Relaxed structures: TiCr2

In TiCr2, one Cr atom in 16 was replaced by Be, Ca or Y. All runs used one cell of 24 atoms, in which the atoms and the lattice relaxed.

Be substituting for Cr in TiCr2 (Fd-3m), 1 in 16, relaxed in r2SCAN:
{"group": "R-3m", "cell": {"a": 9.587, "c": 11.872}, "sites": [["Be", "3b", 0, 0, 0.5], ["Cr", "9d", 0, 0.5, 0.5], ["Cr", "18f", 0, 0.2509, 0], ["Cr", "18h", 0.0815, 0.163, 0.6668], ["Ti", "6c", 0, 0, 0.1254], ["Ti", "18h", 0.0008, 0.5004, 0.875]]}

Be substituting for Cr in TiCr2 (Fd-3m), 1 in 16, relaxed in PBEsol:
{"group": "R-3m", "cell": {"a": 9.519, "c": 11.805}, "sites": [["Be", "3b", 0, 0, 0.5], ["Cr", "9d", 0, 0.5, 0.5], ["Cr", "18f", 0, 0.2511, 0], ["Cr", "18h", 0.0816, 0.1631, 0.6665], ["Ti", "6c", 0, 0, 0.1251], ["Ti", "18h", 0.0007, 0.5003, 0.8749]]}

Be substituting for Cr in TiCr2 (Fd-3m), 1 in 16, relaxed in r2SCAN+rVV10:
{"group": "R-3m", "cell": {"a": 9.565, "c": 11.845}, "sites": [["Be", "3b", 0, 0, 0.5], ["Cr", "9d", 0, 0.5, 0.5], ["Cr", "18f", 0, 0.2509, 0], ["Cr", "18h", 0.0816, 0.1631, 0.6668], ["Ti", "6c", 0, 0, 0.1254], ["Ti", "18h", 0.0006, 0.5003, 0.875]]}

Be substituting for Cr in TiCr2 (Fd-3m), 1 in 16, relaxed in HSE06:
{"group": "R-3m", "cell": {"a": 9.531, "c": 11.783}, "sites": [["Be", "3b", 0, 0, 0.5], ["Cr", "9d", 0, 0.5, 0.5], ["Cr", "18f", 0, 0.2507, 0], ["Cr", "18h", 0.0813, 0.1625, 0.6673], ["Ti", "6c", 0, 0, 0.1262], ["Ti", "18h", 0.0012, 0.5006, 0.8753]]}

Ca substituting for Cr in TiCr2 (Fd-3m), 1 in 16, relaxed in r2SCAN:
{"group": "R-3m", "cell": {"a": 9.701, "c": 12.181}, "sites": [["Ca", "3b", 0, 0, 0.5], ["Cr", "9d", 0, 0.5, 0.5], ["Cr", "18f", 0, 0.2489, 0], ["Cr", "18h", 0.0853, 0.1707, 0.6802], ["Ti", "6c", 0, 0, 0.1213], ["Ti", "18h", 0.0112, 0.5056, 0.8759]]}

Ca substituting for Cr in TiCr2 (Fd-3m), 1 in 16, relaxed in PBEsol:
{"group": "R-3m", "cell": {"a": 9.629, "c": 12.097}, "sites": [["Ca", "3b", 0, 0, 0.5], ["Cr", "9d", 0, 0.5, 0.5], ["Cr", "18f", 0, 0.2489, 0], ["Cr", "18h", 0.0851, 0.1701, 0.6794], ["Ti", "6c", 0, 0, 0.1214], ["Ti", "18h", 0.0106, 0.5053, 0.8757]]}

Ca substituting for Cr in TiCr2 (Fd-3m), 1 in 16, relaxed in r2SCAN+rVV10:
{"group": "R-3m", "cell": {"a": 9.677, "c": 12.144}, "sites": [["Ca", "3b", 0, 0, 0.5], ["Cr", "9d", 0, 0.5, 0.5], ["Cr", "18f", 0, 0.2489, 0], ["Cr", "18h", 0.0853, 0.1705, 0.6799], ["Ti", "6c", 0, 0, 0.1213], ["Ti", "18h", 0.0108, 0.5054, 0.8759]]}

Ca substituting for Cr in TiCr2 (Fd-3m), 1 in 16, relaxed in HSE06:
{"group": "R-3m", "cell": {"a": 9.63, "c": 12.135}, "sites": [["Ca", "3b", 0, 0, 0.5], ["Cr", "9d", 0, 0.5, 0.5], ["Cr", "18f", 0, 0.2485, 0], ["Cr", "18h", 0.0863, 0.1726, 0.6811], ["Ti", "6c", 0, 0, 0.1217], ["Ti", "18h", 0.0114, 0.5057, 0.8763]]}

Y substituting for Cr in TiCr2 (Fd-3m), 1 in 16, relaxed in r2SCAN:
{"group": "R-3m", "cell": {"a": 9.74, "c": 12.113}, "sites": [["Cr", "9d", 0, 0.5, 0.5], ["Cr", "18f", 0, 0.248, 0], ["Cr", "18h", 0.0869, 0.1738, 0.6789], ["Ti", "6c", 0, 0, 0.1221], ["Ti", "18h", 0.0106, 0.5053, 0.876], ["Y", "3b", 0, 0, 0.5]]}

Y substituting for Cr in TiCr2 (Fd-3m), 1 in 16, relaxed in PBEsol:
{"group": "R-3m", "cell": {"a": 9.669, "c": 12.033}, "sites": [["Cr", "9d", 0, 0.5, 0.5], ["Cr", "18f", 0, 0.2481, 0], ["Cr", "18h", 0.0864, 0.1728, 0.6787], ["Ti", "6c", 0, 0, 0.1221], ["Ti", "18h", 0.01, 0.505, 0.8758], ["Y", "3b", 0, 0, 0.5]]}

Y substituting for Cr in TiCr2 (Fd-3m), 1 in 16, relaxed in r2SCAN+rVV10:
{"group": "R-3m", "cell": {"a": 9.716, "c": 12.078}, "sites": [["Cr", "9d", 0, 0.5, 0.5], ["Cr", "18f", 0, 0.2481, 0], ["Cr", "18h", 0.0868, 0.1736, 0.6786], ["Ti", "6c", 0, 0, 0.1221], ["Ti", "18h", 0.0103, 0.5052, 0.8759], ["Y", "3b", 0, 0, 0.5]]}

Y substituting for Cr in TiCr2 (Fd-3m), 1 in 16, relaxed in HSE06:
{"group": "R-3m", "cell": {"a": 9.679, "c": 12.04}, "sites": [["Cr", "9d", 0, 0.5, 0.5], ["Cr", "18f", 0, 0.2475, 0], ["Cr", "18h", 0.0882, 0.1764, 0.6788], ["Ti", "6c", 0, 0, 0.1226], ["Ti", "18h", 0.0112, 0.5056, 0.8763], ["Y", "3b", 0, 0, 0.5]]}
